Trigonal Sr2ZnO3 from first principles

This crystal was built from Ca2MgO3 (P-3m1) by replacing Mg by Zn, then replacing Ca by Sr.

PBEsol: plane-wave DFT (VASP), gave the structure
HSE06: hybrid DFT (VASP), relaxed for itself
SevenNet-0+D3(BJ): machine-learned potential, relaxed for itself
r2SCAN: meta-GGA DFT (GPAW), relaxed for itself

Computing times, on virtual CPUs of a shared Intel Xeon server
Method | k-points | One run
PBEsol (VASP) | 9×9×3 | not given
r2SCAN (GPAW) | 9×9×3 | 3.3 min on 2 CPUs
LMBJ (VASP) | 9×9×3 | not given
HSE06 (VASP) | 5×5×2 | not given
sX-LDA (VASP) | 5×5×2 | not given
RPA@r2SCAN (VASP) | n/a | not given
SevenNet-0+D3(BJ) | n/a | under 1 s on 1 CPU
One run is the wall time to compute the 6-atom cell from scratch, at fixed geometry with those k-points, plus any analysis of its bands, orbitals and charges, which differs between methods. Semilocal runs correct the energies, forces and stresses of HSE06 (VASP) and sX-LDA (VASP) for a coarse k-mesh, and a single run's time leaves them out. The RPA's time for a cell covers about twenty starts of its program, on the primitive cell and several k-meshes, which count as one run.

A machine-learned potential finds that this structure, once disturbed, distorts and gains at least 109 meV per atom. The HSE06 k-mesh is coarse, which can put its gap about 0.1 eV off.

Trigonal, P-3m1 (No. 164), with a = 3.459 Å, c = 8.213 Å
O 1b (0, 0, 1/2), 2d (2/3, 1/3, 0.134)
Zn 1a (0, 0, 0)
Sr 2d (1/3, 2/3, 0.314)

Sr has 6 O at 2.48 to 2.52 Å; Zn has 6 O at 2.28 Å.

Property | PBEsol | HSE06 | SevenNet-0+D3(BJ) | r2SCAN
Band gap (eV) | 2.44 | 4.01 | n/a | 3.06
Formation energy (eV/atom) | −2.237 | −2.208 | −2.293 | −2.344
Volume per atom (Å³) | 14.18 | 14.40 | 14.38 | 14.40
Harmonic-mean electron mass (m_e) | 0.319 | 0.345 | n/a | 0.357
Mean electronic permittivity | 4.53 | n/a | n/a | n/a
Highest TO phonon at Γ (cm⁻¹) | 460 | n/a | 451 | n/a

In PBEsol the gap is indirect; the valence edge is mainly O p; the conduction edge is mainly Zn s and O s. LMBJ in the program VASP disagrees on the harmonic-mean electron mass, giving 0.472 m_e.

At 0 K, PBEsol finds it unstable against strain. The RPA's numerical error is about 5 meV per atom in a crystal with a clear gap and 15 in one without, or at times three times that, so it doesn't resolve smaller differences. In RPA@r2SCAN (VASP), at the PBEsol geometry and so with some strain energy, this crystal's formation energy from the elements is −2.444 eV/atom.